Sn2Ge3Se4Te (Cm)

The starting structure is that of GeSe (Fm-3m), with 1/5 of the Se replaced by Te and 2/5 of the Ge replaced by Sn in one ordered arrangement.

How was it computed?
The DFT code relaxed the cell in HSE06, with the DFT code's soft PAW datasets, plane waves to 420 eV, Gaussian smearing of 0.02 eV. That geometry also served for r2SCAN+SOC and the hybrid HISS+SOC. A copy was also relaxed with r2SCAN.

Computing times, on virtual CPUs of a shared Intel Xeon server
Method | k-points | One run
HSE06 | 6×6×6 | 1.9 min on 12 CPUs
r2SCAN | 6×6×6 | 3.8 min on 2 CPUs
r2SCAN+SOC | 6×6×6 | 3.7 min on 4 CPUs
HISS+SOC | 4×4×4 | 5.6 min on 12 CPUs
One run is the wall time to compute the 10-atom cell from scratch, at fixed geometry with those k-points, plus any analysis of its bands, orbitals and charges, which differs between methods.

HISS is a doubly range-separated hybrid on PBE, with exact exchange only at middle range.

Where are the atoms?
data_Sn2Ge3Se4Te
_symmetry_space_group_name_H-M 'Cm'
_symmetry_Int_Tables_number 8
_cell_length_a 14.647
_cell_length_b 4.089
_cell_length_c 10.178
_cell_angle_alpha 90
_cell_angle_beta 120.4
_cell_angle_gamma 90
loop_
_atom_site_label
_atom_site_fract_x
_atom_site_fract_y
_atom_site_fract_z
Ge1 0.9861 0 0.0009
Ge2 0.7758 0 0.1919
Ge3 0.5863 0 0.376
Se1 0.4227 0 0.1066
Se2 0.2143 0 0.2926
Se3 0.8166 0 0.72
Se4 0.6064 0 0.9098
Sn1 0.3885 0 0.6054
Sn2 0.192 0 0.8117
Te1 0.0113 0 0.4852

What does the calculation predict?
Property | Method and value
Band gap (eV) | HSE06 gives 0.46, r2SCAN gives 0.37, r2SCAN+SOC gives 0.31, HISS+SOC gives 0.54
Formation energy (eV/atom) | HSE06 gives −0.224, r2SCAN gives −0.223
Volume per atom (Å³) | HSE06 gives 26.29, r2SCAN gives 26.64

In HSE06 the gap is indirect.

What is known of its stability?
The polar vibrations of monochalcogenides of Ge, Sn or Pb are sensitive to the pseudopotential, the basis and, with a narrow gap or none, the k-mesh. Under one functional, two programs can differ on them by tens of cm⁻¹, and even on whether the cell is stable, so a difference between methods needn't come from the functional. At 0 K, PBEsol in a DFT program finds no imaginary vibration at the zone centre.